Relaxed structures: Ag3Sn

In Ag3Sn, one Ag atom in 24 was replaced by Li, Cd or Au. All runs used one cell of 32 atoms, in which the atoms and the lattice relaxed.

Ag3Sn (Pm-3m), relaxed in r2SCAN:
{"group": "Pm-3m", "cell": {"a": 4.226}, "sites": [["Ag", "3c", 0, 0.5, 0.5], ["Sn", "1a", 0, 0, 0]]}

Ag3Sn (Pm-3m), relaxed in r2SCAN+rVV10:
{"group": "Pm-3m", "cell": {"a": 4.198}, "sites": [["Ag", "3c", 0, 0.5, 0.5], ["Sn", "1a", 0, 0, 0]]}

Ag3Sn (Pm-3m), relaxed in HSE06:
{"group": "Pm-3m", "cell": {"a": 4.247}, "sites": [["Ag", "3c", 0, 0.5, 0.5], ["Sn", "1a", 0, 0, 0]]}

Ag3Sn (Pm-3m), relaxed in HISS:
{"group": "Pm-3m", "cell": {"a": 4.24}, "sites": [["Ag", "3c", 0, 0.5, 0.5], ["Sn", "1a", 0, 0, 0]]}

Li substituting for Ag in Ag3Sn (Pm-3m), 1 in 24, relaxed in r2SCAN:
{"group": "P4/mmm", "cell": {"a": 8.447, "c": 8.426}, "sites": [["Ag", "1b", 0, 0, 0.5], ["Ag", "1c", 0.5, 0.5, 0], ["Ag", "1d", 0.5, 0.5, 0.5], ["Ag", "2e", 0, 0.5, 0.5], ["Ag", "2f", 0, 0.5, 0], ["Ag", "8s", 0, 0.2483, 0.2489], ["Ag", "8t", 0.25, 0.5, 0.2493], ["Li", "1a", 0, 0, 0], ["Sn", "4j", 0.2493, 0.2493, 0], ["Sn", "4k", 0.2504, 0.2504, 0.5]]}

Li substituting for Ag in Ag3Sn (Pm-3m), 1 in 24, relaxed in PBEsol:
{"group": "P4/mmm", "cell": {"a": 8.351, "c": 8.322}, "sites": [["Ag", "1b", 0, 0, 0.5], ["Ag", "1c", 0.5, 0.5, 0], ["Ag", "1d", 0.5, 0.5, 0.5], ["Ag", "2e", 0, 0.5, 0.5], ["Ag", "2f", 0, 0.5, 0], ["Ag", "8s", 0, 0.2484, 0.2485], ["Ag", "8t", 0.2499, 0.5, 0.2496], ["Li", "1a", 0, 0, 0], ["Sn", "4j", 0.2496, 0.2496, 0], ["Sn", "4k", 0.2502, 0.2502, 0.5]]}

Li substituting for Ag in Ag3Sn (Pm-3m), 1 in 24, relaxed in r2SCAN+rVV10:
{"group": "P4/mmm", "cell": {"a": 8.392, "c": 8.368}, "sites": [["Ag", "1b", 0, 0, 0.5], ["Ag", "1c", 0.5, 0.5, 0], ["Ag", "1d", 0.5, 0.5, 0.5], ["Ag", "2e", 0, 0.5, 0.5], ["Ag", "2f", 0, 0.5, 0], ["Ag", "8s", 0, 0.2483, 0.2488], ["Ag", "8t", 0.25, 0.5, 0.2494], ["Li", "1a", 0, 0, 0], ["Sn", "4j", 0.2492, 0.2492, 0], ["Sn", "4k", 0.2503, 0.2503, 0.5]]}

Li substituting for Ag in Ag3Sn (Pm-3m), 1 in 24, relaxed in HSE06:
{"group": "P4/mmm", "cell": {"a": 8.493, "c": 8.454}, "sites": [["Ag", "1b", 0, 0, 0.5], ["Ag", "1c", 0.5, 0.5, 0], ["Ag", "1d", 0.5, 0.5, 0.5], ["Ag", "2e", 0, 0.5, 0.5], ["Ag", "2f", 0, 0.5, 0], ["Ag", "8s", 0, 0.2481, 0.2481], ["Ag", "8t", 0.2499, 0.5, 0.2497], ["Li", "1a", 0, 0, 0], ["Sn", "4j", 0.2501, 0.2501, 0], ["Sn", "4k", 0.2501, 0.2501, 0.5]]}

Li substituting for Ag in Ag3Sn (Pm-3m), 1 in 24, relaxed in HISS:
{"group": "P4/mmm", "cell": {"a": 8.483, "c": 8.44}, "sites": [["Ag", "1b", 0, 0, 0.5], ["Ag", "1c", 0.5, 0.5, 0], ["Ag", "1d", 0.5, 0.5, 0.5], ["Ag", "2e", 0, 0.5, 0.5], ["Ag", "2f", 0, 0.5, 0], ["Ag", "8s", 0, 0.2483, 0.2483], ["Ag", "8t", 0.25, 0.5, 0.2497], ["Li", "1a", 0, 0, 0], ["Sn", "4j", 0.2503, 0.2503, 0], ["Sn", "4k", 0.2501, 0.2501, 0.5]]}

Cd substituting for Ag in Ag3Sn (Pm-3m), 1 in 24, relaxed in r2SCAN:
{"group": "P4/mmm", "cell": {"a": 8.495, "c": 8.443}, "sites": [["Ag", "1b", 0, 0, 0.5], ["Ag", "1c", 0.5, 0.5, 0], ["Ag", "1d", 0.5, 0.5, 0.5], ["Ag", "2e", 0, 0.5, 0.5], ["Ag", "2f", 0, 0.5, 0], ["Ag", "8s", 0, 0.2515, 0.2503], ["Ag", "8t", 0.2497, 0.5, 0.252], ["Cd", "1a", 0, 0, 0], ["Sn", "4j", 0.2549, 0.2549, 0], ["Sn", "4k", 0.2495, 0.2495, 0.5]]}

Cd substituting for Ag in Ag3Sn (Pm-3m), 1 in 24, relaxed in PBEsol:
{"group": "P4/mmm", "cell": {"a": 8.401, "c": 8.331}, "sites": [["Ag", "1b", 0, 0, 0.5], ["Ag", "1c", 0.5, 0.5, 0], ["Ag", "1d", 0.5, 0.5, 0.5], ["Ag", "2e", 0, 0.5, 0.5], ["Ag", "2f", 0, 0.5, 0], ["Ag", "8s", 0, 0.2514, 0.2499], ["Ag", "8t", 0.2497, 0.5, 0.2523], ["Cd", "1a", 0, 0, 0], ["Sn", "4j", 0.2552, 0.2552, 0], ["Sn", "4k", 0.2492, 0.2492, 0.5]]}

Cd substituting for Ag in Ag3Sn (Pm-3m), 1 in 24, relaxed in r2SCAN+rVV10:
{"group": "P4/mmm", "cell": {"a": 8.444, "c": 8.373}, "sites": [["Ag", "1b", 0, 0, 0.5], ["Ag", "1c", 0.5, 0.5, 0], ["Ag", "1d", 0.5, 0.5, 0.5], ["Ag", "2e", 0, 0.5, 0.5], ["Ag", "2f", 0, 0.5, 0], ["Ag", "8s", 0, 0.2515, 0.2502], ["Ag", "8t", 0.2497, 0.5, 0.2521], ["Cd", "1a", 0, 0, 0], ["Sn", "4j", 0.2548, 0.2548, 0], ["Sn", "4k", 0.2494, 0.2494, 0.5]]}

Cd substituting for Ag in Ag3Sn (Pm-3m), 1 in 24, relaxed in HSE06:
{"group": "P4/mmm", "cell": {"a": 8.534, "c": 8.493}, "sites": [["Ag", "1b", 0, 0, 0.5], ["Ag", "1c", 0.5, 0.5, 0], ["Ag", "1d", 0.5, 0.5, 0.5], ["Ag", "2e", 0, 0.5, 0.5], ["Ag", "2f", 0, 0.5, 0], ["Ag", "8s", 0, 0.2515, 0.2503], ["Ag", "8t", 0.2498, 0.5, 0.252], ["Cd", "1a", 0, 0, 0], ["Sn", "4j", 0.2548, 0.2548, 0], ["Sn", "4k", 0.2495, 0.2495, 0.5]]}

Cd substituting for Ag in Ag3Sn (Pm-3m), 1 in 24, relaxed in HISS:
{"group": "P4/mmm", "cell": {"a": 8.524, "c": 8.472}, "sites": [["Ag", "1b", 0, 0, 0.5], ["Ag", "1c", 0.5, 0.5, 0], ["Ag", "1d", 0.5, 0.5, 0.5], ["Ag", "2e", 0, 0.5, 0.5], ["Ag", "2f", 0, 0.5, 0], ["Ag", "8s", 0, 0.2513, 0.2503], ["Ag", "8t", 0.2498, 0.5, 0.2519], ["Cd", "1a", 0, 0, 0], ["Sn", "4j", 0.2546, 0.2546, 0], ["Sn", "4k", 0.2496, 0.2496, 0.5]]}

Au substituting for Ag in Ag3Sn (Pm-3m), 1 in 24, relaxed in r2SCAN:
{"group": "P4/mmm", "cell": {"a": 8.409, "c": 8.541}, "sites": [["Ag", "1b", 0, 0, 0.5], ["Ag", "1c", 0.5, 0.5, 0], ["Ag", "1d", 0.5, 0.5, 0.5], ["Ag", "2e", 0, 0.5, 0.5], ["Ag", "2f", 0, 0.5, 0], ["Ag", "8s", 0, 0.2514, 0.2519], ["Ag", "8t", 0.2503, 0.5, 0.2492], ["Au", "1a", 0, 0, 0], ["Sn", "4j", 0.2468, 0.2468, 0], ["Sn", "4k", 0.25, 0.25, 0.5]]}

Au substituting for Ag in Ag3Sn (Pm-3m), 1 in 24, relaxed in PBEsol:
{"group": "P4/mmm", "cell": {"a": 8.322, "c": 8.419}, "sites": [["Ag", "1b", 0, 0, 0.5], ["Ag", "1c", 0.5, 0.5, 0], ["Ag", "1d", 0.5, 0.5, 0.5], ["Ag", "2e", 0, 0.5, 0.5], ["Ag", "2f", 0, 0.5, 0], ["Ag", "8s", 0, 0.2509, 0.2514], ["Ag", "8t", 0.2501, 0.5, 0.2496], ["Au", "1a", 0, 0, 0], ["Sn", "4j", 0.2482, 0.2482, 0], ["Sn", "4k", 0.2501, 0.2501, 0.5]]}

Au substituting for Ag in Ag3Sn (Pm-3m), 1 in 24, relaxed in r2SCAN+rVV10:
{"group": "P4/mmm", "cell": {"a": 8.354, "c": 8.483}, "sites": [["Ag", "1b", 0, 0, 0.5], ["Ag", "1c", 0.5, 0.5, 0], ["Ag", "1d", 0.5, 0.5, 0.5], ["Ag", "2e", 0, 0.5, 0.5], ["Ag", "2f", 0, 0.5, 0], ["Ag", "8s", 0, 0.2513, 0.2518], ["Ag", "8t", 0.2503, 0.5, 0.2493], ["Au", "1a", 0, 0, 0], ["Sn", "4j", 0.2473, 0.2473, 0], ["Sn", "4k", 0.2501, 0.2501, 0.5]]}

Au substituting for Ag in Ag3Sn (Pm-3m), 1 in 24, relaxed in HSE06:
{"group": "P4/mmm", "cell": {"a": 8.446, "c": 8.584}, "sites": [["Ag", "1b", 0, 0, 0.5], ["Ag", "1c", 0.5, 0.5, 0], ["Ag", "1d", 0.5, 0.5, 0.5], ["Ag", "2e", 0, 0.5, 0.5], ["Ag", "2f", 0, 0.5, 0], ["Ag", "8s", 0, 0.2509, 0.2516], ["Ag", "8t", 0.2503, 0.5, 0.2492], ["Au", "1a", 0, 0, 0], ["Sn", "4j", 0.2462, 0.2462, 0], ["Sn", "4k", 0.2499, 0.2499, 0.5]]}

Au substituting for Ag in Ag3Sn (Pm-3m), 1 in 24, relaxed in HISS:
{"group": "P4/mmm", "cell": {"a": 8.43, "c": 8.576}, "sites": [["Ag", "1b", 0, 0, 0.5], ["Ag", "1c", 0.5, 0.5, 0], ["Ag", "1d", 0.5, 0.5, 0.5], ["Ag", "2e", 0, 0.5, 0.5], ["Ag", "2f", 0, 0.5, 0], ["Ag", "8s", 0, 0.2509, 0.2517], ["Ag", "8t", 0.2504, 0.5, 0.2491], ["Au", "1a", 0, 0, 0], ["Sn", "4j", 0.2456, 0.2456, 0], ["Sn", "4k", 0.2498, 0.2498, 0.5]]}
